Relaxed structures: SnPtS3Se

In SnPtS3Se, a fraction x of the Se atoms was replaced by Te. Every composition used one cell of 12 atoms with 2 of these sites, and the atoms and the lattice relaxed.

SnPtS3Se (Pm), relaxed in r2SCAN+D3(BJ) (our DFT code):
{"group": "Pm", "cell": {"a": 5.651, "b": 3.655, "c": 6.291, "beta": 90.13}, "sites": [["Pt", "1b", 0.0032, 0.5, 0.4977], ["S", "1a", 0.2325, 0, 0.3521], ["S", "1b", 0.2465, 0.5, 0.8121], ["S", "1b", 0.7592, 0.5, 0.1869], ["Se", "1a", 0.7528, 0, 0.6471], ["Sn", "1a", 0.0058, 0, 0.0041]]}

SnPtS3Se (Pm), relaxed in rVV10 (our DFT code):
{"group": "Pm", "cell": {"a": 5.503, "b": 3.748, "c": 6.444, "beta": 90.16}, "sites": [["Pt", "1b", 0.0036, 0.5, 0.4976], ["S", "1a", 0.2419, 0, 0.3523], ["S", "1b", 0.2573, 0.5, 0.8109], ["S", "1b", 0.7492, 0.5, 0.1881], ["Se", "1a", 0.7423, 0, 0.6464], ["Sn", "1a", 0.0056, 0, 0.0046]]}

SnPtS3Se (Pm), relaxed in BEEF-vdW (VASP):
{"group": "Pm", "cell": {"a": 6.164, "b": 3.706, "c": 6.385, "beta": 90.76}, "sites": [["Pt", "1b", 0.0028, 0.5, 0.4976], ["S", "1a", 0.2161, 0, 0.3559], ["S", "1b", 0.2282, 0.5, 0.8133], ["S", "1b", 0.7778, 0.5, 0.1854], ["Se", "1a", 0.7689, 0, 0.6435], ["Sn", "1a", 0.0063, 0, 0.0042]]}

SnPtS3Se (Pm), relaxed in HSE06+D3(BJ) (our DFT code):
{"group": "Pm", "cell": {"a": 5.383, "b": 3.626, "c": 6.23, "beta": 90.06}, "sites": [["Pt", "1a", 0.004, 0, 0.5024], ["S", "1a", 0.2566, 0, 0.1877], ["S", "1a", 0.7487, 0, 0.8125], ["S", "1b", 0.2412, 0.5, 0.6496], ["Se", "1b", 0.7441, 0.5, 0.3521], ["Sn", "1b", 0.0054, 0.5, 0.9956]]}

SnPtS3Se (Pm), relaxed in vdW-DF2 (SIESTA):
{"group": "Pm", "cell": {"a": 5.682, "b": 3.849, "c": 6.628, "beta": 90.15}, "sites": [["Pt", "1b", 0.0045, 0.5, 0.4968], ["S", "1a", 0.2408, 0, 0.3541], ["S", "1b", 0.2546, 0.5, 0.8087], ["S", "1b", 0.7519, 0.5, 0.1904], ["Se", "1a", 0.7429, 0, 0.6456], ["Sn", "1a", 0.0053, 0, 0.0043]]}

Sn2Pt2S6TeSe (Cm), relaxed in r2SCAN+D3(BJ) (our DFT code):
{"group": "Cm", "cell": {"a": 11.516, "b": 7.387, "c": 8.515, "beta": 131.82}, "sites": [["Pt", "4b", 0.2509, 0.252, 0.4968], ["S", "2a", 0.2888, 0, 0.3522], ["S", "2a", 0.2915, 0.5, 0.3431], ["S", "4b", 0.0242, 0.2498, 0.8078], ["S", "4b", 0.4795, 0.2491, 0.1907], ["Se", "2a", 0.2053, 0.5, 0.6489], ["Sn", "2a", 0.0059, 0, 0.0052], ["Sn", "2a", 0.0112, 0.5, 0.0101], ["Te", "2a", 0.1882, 0, 0.6498]]}

Sn2Pt2S6TeSe (Cm), relaxed in rVV10 (our DFT code):
{"group": "Cm", "cell": {"a": 11.191, "b": 7.584, "c": 8.534, "beta": 130.39}, "sites": [["Pt", "4b", 0.2512, 0.2519, 0.4968], ["S", "2a", 0.2943, 0, 0.3534], ["S", "2a", 0.2966, 0.5, 0.343], ["S", "4b", 0.0294, 0.25, 0.8071], ["S", "4b", 0.4748, 0.2492, 0.1915], ["Se", "2a", 0.1991, 0.5, 0.6471], ["Sn", "2a", 0.006, 0, 0.0058], ["Sn", "2a", 0.0111, 0.5, 0.0111], ["Te", "2a", 0.182, 0, 0.6488]]}

Sn2Pt2S6TeSe (Cm), relaxed in BEEF-vdW (VASP):
{"group": "Cm", "cell": {"a": 12.383, "b": 7.491, "c": 8.895, "beta": 133.62}, "sites": [["Pt", "4b", 0.2504, 0.2519, 0.4969], ["S", "2a", 0.283, 0, 0.3543], ["S", "2a", 0.2862, 0.5, 0.3467], ["S", "4b", 0.0169, 0.2493, 0.8073], ["S", "4b", 0.4868, 0.2489, 0.1903], ["Se", "2a", 0.2108, 0.5, 0.6475], ["Sn", "2a", 0.0063, 0, 0.0051], ["Sn", "2a", 0.0115, 0.5, 0.0097], ["Te", "2a", 0.1941, 0, 0.6477]]}

Sn2Pt2S6TeSe (Cm), relaxed in r2SCAN+rVV10 (our DFT code):
{"group": "Cm", "cell": {"a": 11.567, "b": 7.388, "c": 8.535, "beta": 131.94}, "sites": [["Pt", "4b", 0.2508, 0.252, 0.4968], ["S", "2a", 0.2885, 0, 0.3524], ["S", "2a", 0.2913, 0.5, 0.3434], ["S", "4b", 0.0238, 0.2498, 0.8077], ["S", "4b", 0.4799, 0.249, 0.1908], ["Se", "2a", 0.2055, 0.5, 0.6487], ["Sn", "2a", 0.0059, 0, 0.0052], ["Sn", "2a", 0.0112, 0.5, 0.01], ["Te", "2a", 0.1885, 0, 0.6497]]}

Sn2Pt2S6TeSe (Cm), relaxed in HSE06+D3(BJ) (our DFT code):
{"group": "Cm", "cell": {"a": 10.911, "b": 7.334, "c": 8.264, "beta": 130.51}, "sites": [["Pt", "4b", 0.2516, 0.2523, 0.4964], ["S", "2a", 0.2932, 0, 0.351], ["S", "2a", 0.2954, 0.5, 0.3406], ["S", "4b", 0.0303, 0.2502, 0.8091], ["S", "4b", 0.4738, 0.2495, 0.1912], ["Se", "2a", 0.2007, 0.5, 0.6492], ["Sn", "2a", 0.0058, 0, 0.0057], ["Sn", "2a", 0.0105, 0.5, 0.0105], ["Te", "2a", 0.183, 0, 0.6494]]}

Sn2Pt2S6TeSe (Cm), relaxed in vdW-DF2 (SIESTA):
{"group": "Cm", "cell": {"a": 11.586, "b": 7.791, "c": 8.807, "beta": 130.6}, "sites": [["Pt", "4b", 0.251, 0.2517, 0.4958], ["S", "2a", 0.2945, 0, 0.3554], ["S", "2a", 0.2967, 0.5, 0.346], ["S", "4b", 0.0267, 0.2496, 0.8046], ["S", "4b", 0.4773, 0.249, 0.1932], ["Se", "2a", 0.1985, 0.5, 0.6456], ["Sn", "2a", 0.0054, 0, 0.0052], ["Sn", "2a", 0.0115, 0.5, 0.0111], ["Te", "2a", 0.1832, 0, 0.6493]]}

SnPtS3Te (Pm), relaxed in r2SCAN+D3(BJ) (our DFT code):
{"group": "Pm", "cell": {"a": 5.816, "b": 3.736, "c": 6.405, "beta": 91.28}, "sites": [["Pt", "1b", 0.0065, 0.5, 0.5042], ["S", "1a", 0.2343, 0, 0.6554], ["S", "1b", 0.2368, 0.5, 0.1953], ["S", "1b", 0.7756, 0.5, 0.807], ["Sn", "1a", 0.0133, 0, 0.9889], ["Te", "1a", 0.7336, 0, 0.3492]]}

SnPtS3Te (Pm), relaxed in rVV10 (our DFT code):
{"group": "Pm", "cell": {"a": 5.63, "b": 3.843, "c": 6.561, "beta": 91.11}, "sites": [["Pt", "1a", 0.0075, 0, 0.5042], ["S", "1a", 0.2489, 0, 0.1961], ["S", "1a", 0.7649, 0, 0.8062], ["S", "1b", 0.2452, 0.5, 0.6548], ["Sn", "1b", 0.0118, 0.5, 0.9877], ["Te", "1b", 0.7217, 0.5, 0.351]]}

SnPtS3Te (Pm), relaxed in r2SCAN+rVV10 (our DFT code):
{"group": "Pm", "cell": {"a": 5.841, "b": 3.736, "c": 6.408, "beta": 91.21}, "sites": [["Pt", "1a", 0.0064, 0, 0.5042], ["S", "1a", 0.2362, 0, 0.1952], ["S", "1a", 0.7762, 0, 0.8071], ["S", "1b", 0.2335, 0.5, 0.6549], ["Sn", "1b", 0.0134, 0.5, 0.9889], ["Te", "1b", 0.7343, 0.5, 0.3496]]}

SnPtS3Te (Pm), relaxed in HSE06+D3(BJ) (our DFT code):
{"group": "Pm", "cell": {"a": 5.482, "b": 3.712, "c": 6.342, "beta": 91.33}, "sites": [["Pt", "1b", 0.0095, 0.5, 0.5049], ["S", "1a", 0.2458, 0, 0.6578], ["S", "1b", 0.2484, 0.5, 0.1933], ["S", "1b", 0.7625, 0.5, 0.8061], ["Sn", "1a", 0.0111, 0, 0.9882], ["Te", "1a", 0.7227, 0, 0.3498]]}

SnPtS3Te (Pm), relaxed in vdW-DF2 (SIESTA):
{"group": "Pm", "cell": {"a": 5.839, "b": 3.95, "c": 6.749, "beta": 90.99}, "sites": [["Pt", "1b", 0.0076, 0.5, 0.5052], ["S", "1a", 0.242, 0, 0.6516], ["S", "1b", 0.2459, 0.5, 0.1986], ["S", "1b", 0.7686, 0.5, 0.8052], ["Sn", "1a", 0.0126, 0, 0.9881], ["Te", "1a", 0.7232, 0, 0.3514]]}
